Relaxed structures: GeSe2

Biaxial strain was applied to GeSe2 in the (0001) plane. Positive strain is tensile. The atoms and the rest of the lattice relaxed, so that the only stress is the imposed one.

GeSe2 (P63mc), relaxed in LDA (VASP) (doubtful: it relaxed to a cell whose proportions differ from the given one's by over 8%):
{"group": "P6_3mc", "cell": {"a": 3.611, "c": 11.118}, "sites": [["Ge", "2b", "1/3", "2/3", 0.9994], ["Se", "2a", 0, 0, 0.1354], ["Se", "2b", "1/3", "2/3", 0.3653]]}

GeSe2 (P63mc), relaxed in optPBE-vdW (VASP):
{"group": "P6_3mc", "cell": {"a": 3.669, "c": 12.433}, "sites": [["Ge", "2b", "1/3", "2/3", 0.9999], ["Se", "2a", 0, 0, 0.1232], ["Se", "2b", "1/3", "2/3", 0.377]]}

GeSe2 (P63mc), relaxed in vdW-DF-cx (SIESTA):
{"group": "P6_3mc", "cell": {"a": 3.677, "c": 11.679}, "sites": [["Ge", "2b", "1/3", "2/3", 0.9997], ["Se", "2a", 0, 0, 0.1317], ["Se", "2b", "1/3", "2/3", 0.3687]]}

GeSe2 (P63mc), -1.5% biaxial strain in the (0001) plane, relaxed in r2SCAN+rVV10 (our DFT code):
{"group": "P6_3mc", "cell": {"a": 3.543, "c": 12.399}, "sites": [["Ge", "2b", "1/3", "2/3", 0], ["Se", "2a", 0, 0, 0.1215], ["Se", "2b", "1/3", "2/3", 0.3787]]}

GeSe2 (P63mc), -1.5% biaxial strain in the (0001) plane, relaxed in rVV10 (our DFT code):
{"group": "P6_3mc", "cell": {"a": 3.675, "c": 11.906}, "sites": [["Ge", "2b", "1/3", "2/3", 0.9997], ["Se", "2a", 0, 0, 0.1302], ["Se", "2b", "1/3", "2/3", 0.3702]]}

GeSe2 (P63mc), -1.5% biaxial strain in the (0001) plane, relaxed in LDA (VASP) (doubtful: it relaxed to a cell whose proportions differ from the given one's by over 8%):
{"group": "P6_3mc", "cell": {"a": 3.557, "c": 11.426}, "sites": [["Ge", "2b", "1/3", "2/3", 0.9997], ["Se", "2a", 0, 0, 0.1329], ["Se", "2b", "1/3", "2/3", 0.3676]]}

GeSe2 (P63mc), -1.5% biaxial strain in the (0001) plane, relaxed in optPBE-vdW (VASP):
{"group": "P6_3mc", "cell": {"a": 3.614, "c": 12.622}, "sites": [["Ge", "2b", "1/3", "2/3", 0.9999], ["Se", "2a", 0, 0, 0.1223], ["Se", "2b", "1/3", "2/3", 0.3778]]}

GeSe2 (P63mc), -3% biaxial strain in the (0001) plane, relaxed in r2SCAN+rVV10 (our DFT code):
{"group": "P6_3mc", "cell": {"a": 3.489, "c": 12.522}, "sites": [["Ge", "2b", "1/3", "2/3", 0], ["Se", "2a", 0, 0, 0.1212], ["Se", "2b", "1/3", "2/3", 0.3789]]}

GeSe2 (P63mc), -3% biaxial strain in the (0001) plane, relaxed in rVV10 (our DFT code):
{"group": "P6_3mc", "cell": {"a": 3.619, "c": 12.21}, "sites": [["Ge", "2b", "1/3", "2/3", 0.9998], ["Se", "2a", 0, 0, 0.128], ["Se", "2b", "1/3", "2/3", 0.3723]]}

GeSe2 (P63mc), -3% biaxial strain in the (0001) plane, relaxed in LDA (VASP):
{"group": "P6_3mc", "cell": {"a": 3.502, "c": 11.807}, "sites": [["Ge", "2b", "1/3", "2/3", 0.9998], ["Se", "2a", 0, 0, 0.1298], ["Se", "2b", "1/3", "2/3", 0.3705]]}

GeSe2 (P63mc), -3% biaxial strain in the (0001) plane, relaxed in optPBE-vdW (VASP):
{"group": "P6_3mc", "cell": {"a": 3.559, "c": 12.812}, "sites": [["Ge", "2b", "1/3", "2/3", 0], ["Se", "2a", 0, 0, 0.1216], ["Se", "2b", "1/3", "2/3", 0.3785]]}

GeSe2 (P63mc), -4.5% biaxial strain in the (0001) plane, relaxed in r2SCAN+rVV10 (our DFT code):
{"group": "P6_3mc", "cell": {"a": 3.435, "c": 12.635}, "sites": [["Ge", "2b", "1/3", "2/3", 0], ["Se", "2a", 0, 0, 0.1212], ["Se", "2b", "1/3", "2/3", 0.3789]]}

GeSe2 (P63mc), -4.5% biaxial strain in the (0001) plane, relaxed in rVV10 (our DFT code):
{"group": "P6_3mc", "cell": {"a": 3.563, "c": 12.423}, "sites": [["Ge", "2b", "1/3", "2/3", 0.9999], ["Se", "2a", 0, 0, 0.1269], ["Se", "2b", "1/3", "2/3", 0.3734]]}

GeSe2 (P63mc), -4.5% biaxial strain in the (0001) plane, relaxed in LDA (VASP):
{"group": "P6_3mc", "cell": {"a": 3.448, "c": 12.027}, "sites": [["Ge", "2b", "1/3", "2/3", 0.9999], ["Se", "2a", 0, 0, 0.1286], ["Se", "2b", "1/3", "2/3", 0.3716]]}

GeSe2 (P63mc), -4.5% biaxial strain in the (0001) plane, relaxed in optPBE-vdW (VASP):
{"group": "P6_3mc", "cell": {"a": 3.504, "c": 12.969}, "sites": [["Ge", "2b", "1/3", "2/3", 0], ["Se", "2a", 0, 0, 0.1214], ["Se", "2b", "1/3", "2/3", 0.3788]]}

GeSe2 (P63mc), -4.5% biaxial strain in the (0001) plane, relaxed in vdW-DF-cx (SIESTA):
{"group": "P6_3mc", "cell": {"a": 3.511, "c": 12.436}, "sites": [["Ge", "2b", "1/3", "2/3", 0.9999], ["Se", "2a", 0, 0, 0.1269], ["Se", "2b", "1/3", "2/3", 0.3732]]}

GeSe2 (P63mc), -4.5% biaxial strain in the (0001) plane, other dimensions held, relaxed in r2SCAN+rVV10 (our DFT code):
{"group": "P6_3mc", "cell": {"a": 3.435, "c": 12.256}, "sites": [["Ge", "2b", "1/3", "2/3", 0], ["Se", "2a", 0, 0, 0.1247], ["Se", "2b", "1/3", "2/3", 0.3755]]}

GeSe2 (P63mc), -4.5% biaxial strain in the (0001) plane, other dimensions held, relaxed in rVV10 (our DFT code) (doubtful: it relaxed to a cell whose proportions differ from the given one's by over 8%):
{"group": "P6_3mc", "cell": {"a": 3.563, "c": 11.569}, "sites": [["Ge", "2b", "1/3", "2/3", 0.9996], ["Se", "2a", 0, 0, 0.1349], ["Se", "2b", "1/3", "2/3", 0.3656]]}

GeSe2 (P63mc), -4.5% biaxial strain in the (0001) plane, other dimensions held, relaxed in LDA (VASP) (doubtful: it relaxed to a cell whose proportions differ from the given one's by over 8%):
{"group": "P6_3mc", "cell": {"a": 3.448, "c": 11.122}, "sites": [["Ge", "2b", "1/3", "2/3", 0.9995], ["Se", "2a", 0, 0, 0.1382], ["Se", "2b", "1/3", "2/3", 0.3624]]}

GeSe2 (P63mc), -4.5% biaxial strain in the (0001) plane, other dimensions held, relaxed in optPBE-vdW (VASP):
{"group": "P6_3mc", "cell": {"a": 3.504, "c": 12.433}, "sites": [["Ge", "2b", "1/3", "2/3", 0.9999], ["Se", "2a", 0, 0, 0.1261], ["Se", "2b", "1/3", "2/3", 0.3741]]}
